Computed properties of SnSi3C2Ge2 (P3m1)

The starting structure is that of SiC (P6_3mc), with 1/4 of the Si replaced by Sn and 1/2 of the C replaced by Ge in one ordered arrangement.

We optimised the atoms and lattice with plane-wave PBE, keeping the symmetry. For comparison we relaxed it with the machine-learned potential PET-OMat-S and r2SCAN.

Computing times, on virtual CPUs of a shared Intel Xeon (Granite Rapids) server
Method | k-points | One run
PBE | 13×13×4 | 1.9 min on 1 CPU
r2SCAN | 13×13×4 | 67 s on 1 CPU
PET-OMat-S | n/a | under 1 s on 1 CPU
One run is the wall time to compute the 8-atom cell from scratch, at fixed geometry with those k-points, plus any analysis of its bands, orbitals and charges, which differs between methods.

The density of states is a broadened average over interpolated bands, and can be 20% or more from the value at the Fermi level itself. The formation energy's elemental references include diamond-cubic C.

The crystal is trigonal (P3m1). Its primitive cell in JSON:
{"lattice_angstrom": [[1.822, -3.1559, 0.0], [-3.6441, 0.0, 0.0], [0.0, 0.0, -12.1077]], "species": ["C", "C", "Si", "Si", "Si", "Ge", "Ge", "Sn"], "fractional": [[0.0, 0.0, 0.4817], [0.0, 0.0, 0.0008], [0.6667, 0.3333, 0.0454], [0.0, 0.0, 0.3257], [0.0, 0.0, 0.8431], [0.6667, 0.3333, 0.2441], [0.3333, 0.6667, 0.7632], [0.3333, 0.6667, 0.5439]]}

Property | Method and value
Formation energy (eV/atom) | PBE gives 0.398, PET-OMat-S gives 0.385, r2SCAN gives 0.374
Volume per atom (Å³) | PBE gives 17.41, PET-OMat-S gives 17.31, r2SCAN gives 17.01
Bulk modulus (GPa) | PBE gives 92, PET-OMat-S gives 93
Density of states at E_F (states/eV per atom) | PBE gives 0.12, r2SCAN gives 0.08
Shear modulus (GPa) | PBE gives 56, PET-OMat-S gives 37
Highest phonon at Γ (cm⁻¹) | PBE gives 715, PET-OMat-S gives 720

It has no band gap in PBE.

At 0 K, PBE finds no imaginary vibration at the zone centre. In PBE it is unstable against its elements.